Tetragonal BaCuZnAs2 from first principles

The starting structure is that of BaCu2As2 (I4/mmm), with half of the Cu replaced by Zn in one ordered arrangement.

How was it computed?
PBE: plane-wave DFT, gave the structure
PET-OMat-S: machine-learned potential, relaxed for itself

Computing times, on virtual CPUs of a shared Intel Xeon (Granite Rapids) server
Method | k-points | Work | Runs | Total CPU time
PBE | 4×4×4 to 9×9×9 | 3 cells of 5 to 45 atoms, relaxed, some with phonons and elastic constants | 43 | 4.6 h
r2SCAN | 4×4×4 to 9×9×9 | 3 cells of 5 to 45 atoms, relaxed | 14 | 4.9 h
PET-OMat-S | n/a | 3 cells of 5 to 45 atoms, relaxed, some with phonons and elastic constants | 44 | under 20 s
This crystal was computed as one of a series. A total includes any relaxation, mostly from another method's geometry, and further runs for band edges, spin states, other properties or references, whose cells and meshes can differ.

The density of states is a broadened average over interpolated bands, and can be 20% or more from the value at the Fermi level itself. The k-mesh alone can make changes of about 3% in the density of states, so its trend here is hardly resolved.

Where are the atoms?
The crystal is tetragonal (I-4m2). Its primitive cell in POSCAR format:
BaCuZnAs2
1.0
0 -4.1667 0
-4.1667 0 0
2.0834 -2.0834 -6.3844
Cu Zn As Ba
1 1 2 1
Direct
0.25 0.25 0.5
0.75 0.75 0.5
0.6366 0.3634 0.7267
0.3634 0.6366 0.2733
0 0 0

What does the calculation predict?
Method | Formation energy (eV/atom) | Bulk modulus (GPa) | Density of states within 0.4 eV of E_F (states/eV per atom) | Shear modulus (GPa)
PBE | −0.573 | 52 | 0.40 | 22
PET-OMat-S | −0.549 | 50 | n/a | 20

What is known of its stability?
At 0 K, PBE finds no imaginary vibration at the zone centre.